Trigonal Ga4BP4Sb from first principles

The starting structure is that of GaP (F-43m), with 1/5 of the P replaced by Sb and 1/5 of the Ga replaced by B in one ordered arrangement.

How was it computed?
The geometry is from r2SCAN (our DFT code, 500 eV cutoff) under symmetry constraints. Values from PBEsol (our DFT code) and the machine-learned potential MACE-MPA-0 follow a separate relaxation.

Computing times, on virtual CPUs of a shared AMD EPYC server
Method | k-points | One run
r2SCAN (our DFT code) | 9×9×9 | 92 s on 2 CPUs
r2SCAN (VASP) | 9×9×9 | not given
PBEsol (our DFT code) | 9×9×9 | 1.8 min on 1 CPU
r2SCAN+D4 (our DFT code) | 9×9×9 | 97 s on 1 CPU
HSE06 (our DFT code) | 9×9×9 | 2 min on 16 CPUs
HISS (our DFT code) | 5×5×5 | 67 s on 4 CPUs
MACE-MPA-0 | n/a | under 1 s on 1 CPU
One run is the wall time to compute the 10-atom cell from scratch, at fixed geometry with those k-points, plus any analysis of its bands, orbitals and charges, which differs between methods.

The formation energy's elemental references include orthorhombic P. The density of states is a broadened average over interpolated bands, and can be 20% or more from the value at the Fermi level itself.

What does the calculation predict?
Property | Method and value
Formation energy (eV/atom) | r2SCAN gives −0.182, PBEsol gives −0.093, MACE-MPA-0 gives −0.125
Volume per atom (Å³) | r2SCAN gives 20.09, PBEsol gives 19.81, MACE-MPA-0 gives 20.41
Bulk modulus (GPa) | PBEsol gives 82, MACE-MPA-0 gives 75
Density of states at E_F (states/eV per atom) | r2SCAN gives 0.08, PBEsol gives 0.12

It has no band gap in r2SCAN. It has none in HSE06 either.

What is known of its stability?
At 0 K, PBEsol finds no imaginary vibration at the zone centre.

Where are the atoms?
The crystal is trigonal (R3m). Its primitive cell in fractional coordinates:
a, b, c = 3.832, 3.832, 15.955 Å; α, β, γ = 90°, 96.9°, 120°
B 0.8076 0.4038 0.2115
P 0.8978 0.9489 0.8467
P 0.098 0.549 0.647
P 0.2982 0.1491 0.4473
P 0.4983 0.7492 0.2475
Ga 0.9958 0.9979 0.9937
Ga 0.1973 0.5986 0.7959
Ga 0.3974 0.1987 0.5962
Ga 0.5978 0.7989 0.3967
Sb 0.7117 0.3559 0.0676